Relaxed structures: MgLa2TiO6

In MgLa2TiO6, one O atom in 18 (5-fold site) was replaced by N or F. All runs used one cell of 30 atoms, in which the atoms and the lattice relaxed.

MgLa2TiO6 (C2/m), relaxed in r2SCAN:
{"group": "C2/m", "cell": {"a": 9.626, "b": 5.537, "c": 5.593, "beta": 125.38}, "sites": [["La", "4i", 0.2495, 0.5, 0.2581], ["Mg", "2a", 0, 0, 0], ["O", "4i", 0.2425, 0.5, 0.8267], ["O", "8j", 0.0459, 0.2548, 0.303], ["Ti", "2d", 0, 0.5, 0.5]]}

MgLa2TiO6 (C2/m), relaxed in r2SCAN+D3(BJ):
{"group": "C2/m", "cell": {"a": 9.589, "b": 5.516, "c": 5.577, "beta": 125.43}, "sites": [["La", "4i", 0.2494, 0.5, 0.2574], ["Mg", "2a", 0, 0, 0], ["O", "4i", 0.243, 0.5, 0.8262], ["O", "8j", 0.0452, 0.2545, 0.302], ["Ti", "2d", 0, 0.5, 0.5]]}

N substituting for O (5-fold site) in MgLa2TiO6 (C2/m), 1 in 18, spin-polarized, relaxed in r2SCAN:
30
Lattice="-3.2204 0 4.5788 6.4313 0 4.6039 -4.8258 8.2962 -0.0125" pbc="T T T"
La -3.238 5.556 1.177
O -0.517 1.392 1.405
O -0.523 4.108 1.369
Ti 3.239 0 2.348
Ti -1.612 2.765 2.277
O 2.116 1.339 3.22
O -2.71 1.42 3.164
O -2.671 4.138 3.174
O -2.71 6.957 3.207
La -0.004 0 3.402
La 0.035 5.495 3.395
O 4.508 0 3.836
O -0.324 2.762 3.78
O -5.15 5.534 3.767
Mg 1.61 2.762 4.593
Mg -3.216 5.534 4.58
N -1.314 0 5.41
O 3.547 2.756 5.382
O -1.278 5.54 5.369
La 3.173 0 5.783
La -1.633 2.74 5.769
O 1.081 1.368 6.009
O 1.083 4.189 5.961
O -3.745 6.928 5.996
O 1.088 6.905 5.997
Ti -0.007 5.531 6.869
O -1.066 4.158 7.765
O -1.104 6.876 7.756
La 1.64 2.801 7.986
Mg 3.172 0 9.147

N substituting for O (5-fold site) in MgLa2TiO6 (C2/m), 1 in 18, spin-polarized, relaxed in PBEsol:
30
Lattice="-3.2055 0 4.5596 6.3939 0 4.5791 -4.7997 8.2496 -0.0098" pbc="T T T"
La -3.228 5.535 1.178
O -0.503 1.381 1.411
O -0.504 4.083 1.374
Ti 3.214 0 2.326
Ti -1.605 2.752 2.269
O -2.708 1.413 3.146
O -2.673 4.117 3.147
O 2.089 1.334 3.191
O -2.711 6.915 3.181
La -0.01 0 3.393
La 0.037 5.468 3.372
O 4.469 0 3.827
O -0.336 2.745 3.777
O -5.135 5.505 3.767
Mg 1.598 2.749 4.571
Mg -3.201 5.501 4.561
O 3.537 2.734 5.341
O -1.262 5.516 5.331
N -1.296 0 5.376
La -1.634 2.715 5.747
La 3.152 0 5.759
O 1.09 4.167 5.943
O 1.089 1.362 5.989
O -3.711 6.887 5.979
O 1.091 6.868 5.98
Ti -0.011 5.497 6.838
O -1.079 4.133 7.716
O -1.114 6.837 7.715
La 1.631 2.781 7.941
Mg 3.152 0 9.108

N substituting for O (5-fold site) in MgLa2TiO6 (C2/m), 1 in 18, spin-polarized, relaxed in r2SCAN+D3(BJ):
30
Lattice="-3.2119 0 4.5649 6.4025 0 4.5816 -4.8072 8.2639 -0.0083" pbc="T T T"
La -3.226 5.535 1.173
O -0.52 1.383 1.398
O -0.525 4.092 1.359
Ti 3.224 0 2.336
Ti -1.608 2.754 2.271
O 2.108 1.335 3.21
O -2.699 1.414 3.162
O -2.659 4.124 3.168
O -2.699 6.929 3.202
La -0.008 0 3.395
La 0.03 5.473 3.385
O 4.493 0 3.816
O -0.319 2.753 3.764
O -5.126 5.511 3.756
Mg 1.6 2.752 4.574
Mg -3.208 5.512 4.566
N -1.319 0 5.391
O 3.522 2.743 5.362
O -1.285 5.521 5.353
La -1.63 2.729 5.746
La 3.158 0 5.756
O 1.07 4.172 5.932
O 1.068 1.364 5.981
O -3.739 6.9 5.973
O 1.075 6.88 5.971
Ti -0.012 5.51 6.844
O -1.064 4.14 7.742
O -1.104 6.85 7.735
La 1.625 2.791 7.958
Mg 3.152 0 9.111

F substituting for O (5-fold site) in MgLa2TiO6 (C2/m), 1 in 18, spin-polarized, relaxed in r2SCAN:
30
Lattice="-3.2374 0 4.5917 6.3796 0 4.556 -4.8085 8.3753 0.0178" pbc="T T T"
La -3.239 5.49 1.206
O -0.475 1.407 1.391
O -0.536 4.182 1.389
Ti -1.607 2.772 2.302
Ti 3.287 0 2.395
O 2.069 1.363 3.121
O -2.74 7.012 3.139
O -2.716 1.396 3.208
O -2.707 4.163 3.217
La 0.056 0 3.313
La 0.018 5.53 3.395
O 4.451 0 3.812
O -0.349 2.804 3.796
O -5.157 5.571 3.813
Mg 6.333 0 4.54
Mg 1.566 2.769 4.569
Mg -3.242 5.607 4.587
F -1.377 0 5.324
O 3.49 2.767 5.353
O -1.319 5.608 5.371
La 3.109 0 5.823
La -1.668 2.885 5.78
O 1.007 1.355 5.954
O 1.035 4.193 5.963
O -3.802 7.021 5.972
O 1.096 6.969 5.965
Ti -0.036 5.603 6.876
O -1.136 4.212 7.791
O -1.145 6.979 7.782
La 1.589 2.846 7.969

F substituting for O (5-fold site) in MgLa2TiO6 (C2/m), 1 in 18, spin-polarized, relaxed in PBEsol:
30
Lattice="-3.2161 0 4.5714 6.3498 0 4.5445 -4.783 8.3256 0.0134" pbc="T T T"
La -3.218 5.442 1.206
O -0.458 1.408 1.387
O -0.526 4.164 1.402
Ti -1.595 2.756 2.293
Ti 3.266 0 2.389
O 2.048 1.359 3.099
O -2.735 6.967 3.112
O -2.706 1.384 3.173
O -2.699 4.128 3.203
La 0.053 0 3.286
La 0.025 5.506 3.38
O 4.42 0 3.813
O -0.351 2.791 3.794
O -5.134 5.534 3.808
Mg 6.307 0 4.525
Mg 1.561 2.752 4.554
Mg -3.222 5.574 4.568
F -1.349 0 5.286
O 3.484 2.757 5.325
O -1.299 5.568 5.339
La 3.085 0 5.8
La -1.651 2.883 5.764
O 1.018 1.349 5.947
O 1.109 6.918 5.945
O 1.041 4.162 5.96
O -3.765 6.977 5.96
Ti -0.028 5.57 6.851
O -1.139 6.941 7.731
O -1.132 4.198 7.761
La 1.592 2.82 7.938

F substituting for O (5-fold site) in MgLa2TiO6 (C2/m), 1 in 18, spin-polarized, relaxed in r2SCAN+D3(BJ):
30
Lattice="-3.2287 0 4.577 6.3503 0 4.5329 -4.7895 8.3415 0.022" pbc="T T T"
La -3.225 5.47 1.2
O -0.477 1.4 1.383
O -0.539 4.167 1.378
Ti -1.602 2.761 2.294
Ti 3.269 0 2.381
O 2.059 1.358 3.112
O -2.73 6.983 3.134
O -2.702 1.389 3.205
O -2.694 4.148 3.211
La 0.048 0 3.308
La 0.014 5.508 3.385
O 4.436 0 3.791
O -0.344 2.794 3.779
O -5.133 5.547 3.801
Mg 6.306 0 4.518
Mg 1.557 2.757 4.549
Mg -3.233 5.584 4.571
F -1.381 0 5.312
O 3.464 2.751 5.331
O -1.325 5.591 5.353
La 3.094 0 5.793
La -1.665 2.872 5.755
O 0.991 1.35 5.924
O 1.022 4.175 5.933
O 1.084 6.942 5.938
O -3.798 6.991 5.946
Ti -0.042 5.58 6.849
O -1.134 4.193 7.766
O -1.142 6.952 7.76
La 1.575 2.833 7.94
